Relaxed structures: Rb2AgBr3

One point defect at a time was put into Rb2AgBr3: Br vacancy (site 2 of 3); Ag vacancy. The perfect cell has 48 atoms. Its lattice was held, and the atoms relaxed.

Rb2AgBr3 (Pnma), relaxed in PBEsol:
{"group": "Pnma", "cell": {"a": 9.533, "b": 4.594, "c": 18.518}, "sites": [["Ag", "4c", 0.1307, 0.75, 0.6348], ["Br", "4c", 0.0006, 0.25, 0.6002], ["Br", "4c", 0.1189, 0.25, 0.0721], ["Br", "4c", 0.1852, 0.75, 0.7759], ["Rb", "4c", 0.0793, 0.75, 0.213], ["Rb", "4c", 0.2492, 0.75, 0.9587]]}

A neutral Br vacancy (site 2 of 3) in Rb2AgBr3 (Pnma), 48-atom cell, relaxed in PBEsol:
47
Lattice="0 -9.1886 0 9.5325 0 0 0 4.5943 18.5184" pbc="T T T"
Rb 2.37 -3.446 0.705
Rb 2.196 -8.04 0.769
Br 8.422 -3.446 1.389
Ag 5.688 -8.04 1.458
Br 8.322 -8.04 1.463
Br 4.667 -5.682 1.938
Br 4.667 -1.209 1.938
Ag 6.001 -3.446 2.516
Rb 8.791 -5.693 3.916
Rb 8.791 -1.198 3.916
Br 1.731 -8.04 4.161
Br 1.704 -3.446 4.155
Br 6.553 -3.446 5.177
Rb 3.905 -5.652 5.289
Rb 3.905 -1.239 5.289
Ag 1.16 -3.446 6.801
Ag 1.3 1.149 6.815
Br 9.487 -5.785 7.37
Br 9.487 -1.106 7.37
Br 3.813 1.149 7.754
Br 3.594 -3.446 7.901
Rb 7.139 -3.446 8.563
Rb 7.232 1.149 8.727
Rb 2.452 -5.769 10.028
Rb 2.452 -1.123 10.028
Br 5.907 -5.728 10.66
Br 5.907 -1.163 10.66
Br 0.053 -3.446 11.072
Br 0.072 1.149 11.148
Ag 8.347 -5.728 11.76
Ag 8.347 -1.164 11.76
Rb 5.544 -3.446 13.289
Rb 5.528 1.149 13.268
Br 3.034 -5.72 13.452
Br 3.034 -1.171 13.452
Br 7.793 -1.139 14.369
Br 7.793 3.436 14.369
Rb 0.765 -3.446 14.55
Rb 0.809 1.149 14.576
Ag 3.589 -1.191 16.075
Ag 3.589 3.488 16.075
Br 4.784 1.149 16.69
Br 4.805 -3.446 16.942
Br 1.126 -1.153 17.15
Br 1.126 3.451 17.15
Rb 7.237 -1.074 17.714
Rb 7.237 3.371 17.714

A neutral Ag vacancy in Rb2AgBr3 (Pnma), 48-atom cell, spin-polarized, relaxed in PBEsol:
47
Lattice="0 -9.1886 0 9.5325 0 0 0 4.5943 18.5184" pbc="T T T"
Rb 2.462 -8.04 0.817
Rb 2.374 -3.446 0.813
Br 8.635 -8.04 1.256
Br 8.392 -3.446 1.338
Br 4.744 -5.647 1.798
Br 4.744 -1.245 1.798
Ag 5.976 -3.446 2.441
Rb 8.688 -5.844 3.872
Rb 8.688 -1.047 3.872
Br 1.759 -8.04 4.218
Br 1.71 -3.446 4.186
Br 6.574 -3.446 5.056
Rb 4.097 -5.785 5.217
Rb 4.097 -1.107 5.217
Br 6.604 1.149 5.282
Ag 1.268 -3.446 6.768
Ag 1.232 1.149 6.795
Br 0.03 -5.73 7.446
Br 0.03 -1.162 7.446
Br 3.65 -3.446 7.902
Br 3.597 1.149 7.956
Rb 7.136 -3.446 8.439
Rb 7.148 1.149 8.505
Rb 2.378 -5.728 10.025
Rb 2.378 -1.163 10.025
Br 5.893 -5.723 10.595
Br 5.893 -1.168 10.595
Br 9.496 -3.446 11.135
Br 9.503 1.149 11.152
Ag 8.261 -5.743 11.777
Ag 8.261 -1.149 11.777
Rb 5.498 -3.446 13.192
Rb 5.501 1.149 13.185
Br 2.971 -5.746 13.405
Br 2.971 -1.145 13.405
Br 7.734 -1.153 14.382
Br 7.734 3.45 14.382
Rb 0.733 -3.446 14.605
Rb 0.718 1.149 14.598
Ag 3.529 -1.122 16.02
Ag 3.529 3.42 16.02
Br 4.736 -3.446 16.589
Br 4.786 1.149 16.604
Br 1.174 -1.142 17.168
Br 1.174 3.439 17.168
Rb 7.141 -1.213 17.852
Rb 7.141 3.511 17.852

A neutral Ag vacancy in Rb2AgBr3 (Pnma), 48-atom cell, spin-polarized, relaxed in r2SCAN:
47
Lattice="0 -9.3492 0 9.6359 0 0 0 4.6746 18.7785" pbc="T T T"
Rb 2.49 -8.181 0.841
Rb 2.385 -3.506 0.83
Br 8.705 -8.181 1.284
Br 8.481 -3.506 1.349
Br 4.796 -5.749 1.822
Br 4.796 -1.263 1.822
Ag 6.025 -3.506 2.466
Rb 8.788 -5.941 3.92
Rb 8.788 -1.071 3.92
Br 1.746 -3.506 4.248
Br 1.787 -8.181 4.282
Br 6.658 -3.506 5.125
Rb 4.149 -5.888 5.298
Rb 4.149 -1.124 5.298
Br 6.687 1.169 5.335
Ag 1.249 -3.506 6.863
Ag 1.206 1.169 6.892
Br 9.631 -5.829 7.566
Br 9.631 -1.183 7.566
Br 3.678 -3.506 7.999
Br 3.622 1.169 8.049
Rb 7.188 -3.506 8.556
Rb 7.198 1.169 8.617
Rb 2.423 -5.829 10.172
Rb 2.423 -1.183 10.172
Br 5.956 -5.826 10.75
Br 5.956 -1.186 10.75
Br 9.631 -3.506 11.278
Br 0 1.169 11.291
Ag 8.379 -5.842 11.929
Ag 8.379 -1.17 11.929
Rb 5.547 -3.506 13.37
Rb 5.556 1.169 13.367
Br 2.989 -5.85 13.607
Br 2.989 -1.162 13.607
Br 7.807 -1.176 14.576
Br 7.807 3.514 14.576
Rb 0.735 -3.506 14.818
Rb 0.714 1.169 14.81
Ag 3.588 -1.139 16.261
Ag 3.588 3.476 16.261
Br 4.809 -3.506 16.834
Br 4.866 1.169 16.859
Br 1.187 -1.162 17.413
Br 1.187 3.5 17.413
Rb 7.238 -1.237 18.082
Rb 7.238 3.574 18.082
